Monoclinic La3Co2Ga3 from first principles

The starting structure is a calculated one from the Open Quantum Materials Database.

The geometry is from r2SCAN (our DFT code, 500 eV cutoff) under symmetry constraints. Single-point runs followed with the hybrid HSE06 (our DFT code). Values from PBEsol (our DFT code) and the machine-learned potential MACE-MPA-0 follow a separate relaxation.

Computing times, on virtual CPUs of a shared AMD EPYC server
Method | k-points | One run
r2SCAN (our DFT code) | 9×9×8 | 2.1 min on 2 CPUs
r2SCAN (VASP) | 9×9×8 | not given
PBEsol (our DFT code) | 9×9×8 | 68 s on 2 CPUs
r2SCAN (our DFT code, second run) | 9×9×8 | 87 s on 2 CPUs
rMS-RPBEl (VASP) | 9×9×8 | not given
HSE06 (our DFT code) | 9×9×8 | 70 s on 16 CPUs
MACE-MPA-0 | n/a | under 1 s on 1 CPU
PBEsol+DMFT (w2dynamics) | 8×8×8 | not given
One run is the wall time to compute the 8-atom cell from scratch, at fixed geometry with those k-points, plus any analysis of its bands, orbitals and charges, which differs between methods. DMFT's k-points and times are for primitive cells, which can have fewer atoms, and one run covers its bands and all the iterations of its loop.

The properties listed below are for a state with no moment on Co. HSE06 tends to make a metal's bands too wide and its moments too large, so a GGA is often nearer to measurement. The density of states is a broadened average over interpolated bands, and can be 20% or more from the value at the Fermi level itself.

Formation energy (eV/atom): r2SCAN gives −0.469, PBEsol gives −0.504, MACE-MPA-0 gives −0.512
Volume per atom (Å³): r2SCAN gives 21.86, PBEsol gives 20.96, MACE-MPA-0 gives 21.78
Bulk modulus (GPa): PBEsol gives 71, MACE-MPA-0 gives 64
Density of states at E_F (states/eV per atom): r2SCAN gives 0.51, HSE06 gives 0.40, PBEsol gives 0.58
Shear modulus (GPa): PBEsol gives 34, MACE-MPA-0 gives 34
Debye temperature from elasticity (K): PBEsol gives 259, MACE-MPA-0 gives 261
Highest phonon at Γ (cm⁻¹): PBEsol gives 277, MACE-MPA-0 gives 228

It has no band gap in r2SCAN, and the states at the Fermi level are mainly La d and Co d. It has none in HSE06 either. Dynamical mean-field theory (PBEsol+DMFT in w2dynamics; U = 7.3 eV and J = 0.88 eV on Co d; no 4f states) describes the paramagnet at 600 K. Such results depend on U and J. The paramagnet is a Fermi liquid. It has a mass enhancement of 1.2 and no large unscreened d moment.

At 0 K, PBEsol finds no imaginary vibration at the zone centre, though MACE-MPA-0 finds a vibration that is very soft or unstable.

The crystal is monoclinic, C2/m (No. 12), with a = 16.248 Å, b = 4.378 Å, c = 4.993 Å, β = 100.1°. Its sites are Co 4i (0.2097, 0, 0.068); Ga 2d (0, 1/2, 1/2), 4i (0.6480, 0, 0.049); La 2a (0, 0, 0), 4i (0.1622, 0, 0.568).